Monoclinic Sc6AsS5 from first principles

The starting structure is a calculated one from the Alexandria database (agm006124246).

Method
The geometry is from r2SCAN (our DFT code, 500 eV cutoff) under symmetry constraints. Values from the hybrid HSE06 (our DFT code) and PBEsol (our DFT code) follow a separate relaxation.

Computing times, on virtual CPUs of a shared AMD EPYC server
Method | k-points | One run
r2SCAN (our DFT code) | 6×6×6 | 94 s on 1 CPU
PBEsol (our DFT code) | 6×6×6 | 57 s on 1 CPU
mBEEF (VASP) | 6×6×6 | not given
r2SCAN+SOC (our DFT code) | 6×6×6 | 62 s on 4 CPUs
HSE06 (our DFT code) | 6×6×6 | 47 s on 8 CPUs
HISS (our DFT code) | 6×6×6 | 70 s on 8 CPUs
One run is the wall time to compute the 12-atom cell from scratch, at fixed geometry with those k-points, plus any analysis of its bands, orbitals and charges, which differs between methods.

The formation energy's elemental references include the S8 molecule. HSE06 tends to make a metal's bands too wide and its moments too large, so a GGA is often nearer to measurement. The density of states is a broadened average over interpolated bands, and can be 20% or more from the value at the Fermi level itself.

Properties
Formation energy (eV/atom): r2SCAN gives −2.066, HSE06 gives −1.969, PBEsol gives −1.927
Volume per atom (Å³): r2SCAN gives 18.16, HSE06 gives 17.93, PBEsol gives 17.51
Bulk modulus (GPa): r2SCAN gives 102, PBEsol gives 106
Density of states within 0.4 eV of E_F (states/eV per atom): r2SCAN gives 0.49, HSE06 gives 0.39, PBEsol gives 0.48
Shear modulus (GPa): r2SCAN gives 61, PBEsol gives 60
Debye temperature from elasticity (K): r2SCAN gives 501, PBEsol gives 495

It has no band gap in r2SCAN, and the states at the Fermi level are mainly Sc d. It has none in HSE06 or HISS either.

Stability
At 0 K, PBEsol finds no imaginary vibration at the zone centre.

Structure
data_Sc6AsS5
_symmetry_space_group_name_H-M 'C2/m'
_symmetry_Int_Tables_number 12
_cell_length_a 6.439
_cell_length_b 11.145
_cell_length_c 6.44
_cell_angle_alpha 90
_cell_angle_beta 109.46
_cell_angle_gamma 90
loop_
_atom_site_label
_atom_site_fract_x
_atom_site_fract_y
_atom_site_fract_z
S1 0 0.5 0.5
S2 0 0.3331 0
S3 0 0.1662 0.5
Sc1 0.2517 0 0.747
Sc2 0.2525 0.1675 0.2531
As1 0 0 0